Relaxed structures: KNO3

Biaxial strain was applied to KNO3 in the (10-10) plane. Positive strain is tensile. The atoms and the rest of the lattice relaxed, so that the only stress is the imposed one.

KNO3 (R3m), relaxed in r2SCAN (VASP):
{"group": "R3m", "cell": {"a": 5.454, "c": 8.694}, "sites": [["K", "3a", 0, 0, 0.9993], ["N", "3a", 0, 0, 0.5655], ["O", "9b", 0.1998, 0.3996, 0.2337]]}

KNO3 (R3m), relaxed in r2SCAN+D3(BJ) (VASP):
{"group": "R3m", "cell": {"a": 5.446, "c": 8.415}, "sites": [["K", "3a", 0, 0, 0.9948], ["N", "3a", 0, 0, 0.5665], ["O", "9b", 0.1997, 0.3993, 0.2349]]}

KNO3 (R3m), -0.5% biaxial strain in the (10-10) plane, relaxed in r2SCAN (VASP):
{"group": "Cm", "cell": {"a": 6.552, "b": 5.428, "c": 4.296, "beta": 103.76}, "sites": [["K", "2a", 0.4984, 0.5, 0.0009], ["N", "2a", 0.0658, 0.5, 0.4345], ["O", "2a", 0.4348, 0, 0.1664], ["O", "4b", 0.1335, 0.2987, 0.5661]]}

KNO3 (R3m), -0.5% biaxial strain in the (10-10) plane, relaxed in PBEsol (VASP):
{"group": "Cm", "cell": {"a": 6.736, "b": 5.404, "c": 4.356, "beta": 105.88}, "sites": [["K", "2a", 0.0033, 0, 0.9961], ["N", "2a", 0.0646, 0.5, 0.4356], ["O", "2a", 0.4326, 0, 0.1662], ["O", "4b", 0.1328, 0.2975, 0.568]]}

KNO3 (R3m), -0.5% biaxial strain in the (10-10) plane, relaxed in r2SCAN+D3(BJ) (VASP):
{"group": "Cm", "cell": {"a": 6.387, "b": 5.42, "c": 4.232, "beta": 102.13}, "sites": [["K", "2a", 0.4937, 0.5, 0.0054], ["N", "2a", 0.0668, 0.5, 0.4335], ["O", "2a", 0.4359, 0, 0.1649], ["O", "4b", 0.1348, 0.2985, 0.5651]]}

KNO3 (R3m), +0.5% biaxial strain in the (10-10) plane, relaxed in r2SCAN (VASP):
{"group": "Cm", "cell": {"a": 6.636, "b": 5.482, "c": 4.264, "beta": 104.41}, "sites": [["K", "2a", 0.0001, 0, 0.0004], ["N", "2a", 0.0653, 0.5, 0.4344], ["O", "2a", 0.4325, 0, 0.1653], ["O", "4b", 0.1341, 0.3007, 0.5669]]}

KNO3 (R3m), +0.5% biaxial strain in the (10-10) plane, relaxed in PBEsol (VASP):
{"group": "Cm", "cell": {"a": 6.817, "b": 5.458, "c": 4.329, "beta": 106.55}, "sites": [["K", "2a", 0.0048, 0, 0.9958], ["N", "2a", 0.0642, 0.5, 0.4355], ["O", "2a", 0.4306, 0, 0.1649], ["O", "4b", 0.1332, 0.2996, 0.5689]]}

KNO3 (R3m), +0.5% biaxial strain in the (10-10) plane, relaxed in r2SCAN+D3(BJ) (VASP):
{"group": "Cm", "cell": {"a": 6.471, "b": 5.475, "c": 4.197, "beta": 102.75}, "sites": [["K", "2a", 0.4958, 0.5, 0.0053], ["N", "2a", 0.0662, 0.5, 0.4334], ["O", "2a", 0.4334, 0, 0.1639], ["O", "4b", 0.1353, 0.3005, 0.5657]]}

KNO3 (R3m), +1% biaxial strain in the (10-10) plane, relaxed in r2SCAN (VASP):
{"group": "Cm", "cell": {"a": 6.676, "b": 5.509, "c": 4.249, "beta": 104.75}, "sites": [["K", "2a", 0.001, 0, 0.0003], ["N", "2a", 0.065, 0.5, 0.4344], ["O", "2a", 0.4314, 0, 0.1647], ["O", "4b", 0.1343, 0.3017, 0.5673]]}

KNO3 (R3m), +1% biaxial strain in the (10-10) plane, relaxed in PBEsol (VASP):
{"group": "Cm", "cell": {"a": 6.858, "b": 5.485, "c": 4.316, "beta": 106.89}, "sites": [["K", "2a", 0.0055, 0, 0.9956], ["N", "2a", 0.064, 0.5, 0.4355], ["O", "2a", 0.4296, 0, 0.1642], ["O", "4b", 0.1335, 0.3005, 0.5693]]}

KNO3 (R3m), +1% biaxial strain in the (10-10) plane, relaxed in r2SCAN+D3(BJ) (VASP):
{"group": "Cm", "cell": {"a": 6.513, "b": 5.502, "c": 4.179, "beta": 103.08}, "sites": [["K", "2a", 0.4969, 0.5, 0.0053], ["N", "2a", 0.0659, 0.5, 0.4332], ["O", "2a", 0.4322, 0, 0.1632], ["O", "4b", 0.1355, 0.3015, 0.5661]]}

KNO3 (R3m), +1% biaxial strain in the (10-10) plane, other dimensions held, relaxed in r2SCAN (VASP):
{"group": "Cm", "cell": {"a": 6.646, "b": 5.509, "c": 4.299, "beta": 104.61}, "sites": [["K", "2a", 0.0012, 0, 0.9997], ["N", "2a", 0.065, 0.5, 0.4346], ["O", "2a", 0.4333, 0, 0.1659], ["O", "4b", 0.1332, 0.3017, 0.5669]]}

KNO3 (R3m), +1% biaxial strain in the (10-10) plane, other dimensions held, relaxed in PBEsol (VASP):
{"group": "Cm", "cell": {"a": 6.831, "b": 5.485, "c": 4.363, "beta": 106.74}, "sites": [["K", "2a", 0.0055, 0, 0.9954], ["N", "2a", 0.064, 0.5, 0.4357], ["O", "2a", 0.4312, 0, 0.1656], ["O", "4b", 0.1326, 0.3005, 0.5687]]}

KNO3 (R3m), +1% biaxial strain in the (10-10) plane, other dimensions held, relaxed in r2SCAN+D3(BJ) (VASP):
{"group": "Cm", "cell": {"a": 6.479, "b": 5.502, "c": 4.232, "beta": 102.96}, "sites": [["K", "2a", 0.4967, 0.5, 0.0043], ["N", "2a", 0.0661, 0.5, 0.4336], ["O", "2a", 0.4343, 0, 0.1644], ["O", "4b", 0.1345, 0.3014, 0.5658]]}
